Computed properties of CoPt7 (I4/mmm)

CoPt7 was derived from CoPd7 (I4/mmm) by replacing Pd by Pt.

PBEsol: plane-wave DFT (VASP), gave the structure
PET-OMat-S: machine-learned potential, relaxed for itself

Computing times, on virtual CPUs of a shared Intel Xeon server
Method | k-points | One run
PBEsol (VASP) | 10×10×10 | not given
r2SCAN (VASP) | 10×10×10 | not given
PET-OMat-S | n/a | under 1 s on 1 CPU
PBEsol+DMFT (w2dynamics) | 10×10×10 | 9.9 min on 8 CPUs
One run is the wall time to compute the 8-atom cell from scratch, at fixed geometry with those k-points, plus any analysis of its bands, orbitals and charges, which differs between methods. DMFT's k-points and times are for primitive cells, which can have fewer atoms, and one run covers its bands and all the iterations of its loop.

In a related crystal, the magnetocrystalline anisotropy (positive for an easy axis) still moved with levels on about a quarter more k-points along each axis than its usual fine mesh. The anisotropy is the energy with the spins across an axis, as a mean over such directions, less that with them along it. Here that axis is the crystal's main axis of symmetry. It is the spin-orbit part alone, with no dipolar or shape energy, for a perfectly ordered crystal at 0 K, from the magnetic force theorem on a finer k-mesh than the one listed (in the first method, 17×17×17). In tests on 17 metals, PBEsol gave the measured sign for 16, but came within a factor of two for only 10. Bulk CoPt7 was computed with parallel spins. At its relaxed geometry under PBEsol, one antiparallel start ends about 20 meV per magnetic atom higher, and no other order was tried.

data_CoPt7
_symmetry_space_group_name_H-M 'I4/mmm'
_symmetry_Int_Tables_number 139
_cell_length_a 3.869
_cell_length_b 3.869
_cell_length_c 15.545
_cell_angle_alpha 90
_cell_angle_beta 90
_cell_angle_gamma 90
loop_
_atom_site_label
_atom_site_fract_x
_atom_site_fract_y
_atom_site_fract_z
Co1 0 0 0
Pt1 0 0 0.5
Pt2 0 0 0.2523
Pt3 0 0.5 0.1202

Formation energy (eV/atom): PBEsol gives −0.035, PET-OMat-S gives −0.047
Spin moment per atom (μB): PBEsol gives 0.43
Volume per atom (Å³): PBEsol gives 14.54, PET-OMat-S gives 15.13
Magnetocrystalline anisotropy (positive for an easy axis), in meV/atom: PBEsol gives −0.021

It has no band gap in PBEsol, and the states at the Fermi level are mainly Pt d and Co d. Dynamical mean-field theory (PBEsol+DMFT in w2dynamics; U = 7.3 eV and J = 0.88 eV on Co d) describes the paramagnet at 600 K. Such results depend on U and J. The paramagnet is a metal whose quasiparticles are damped, so its mass enhancement is rough. It has a mass enhancement of 2.4 and unscreened d moments of up to 1.8 μB.

At 0 K, PET-OMat-S finds no imaginary vibration in a supercell of 32 atoms.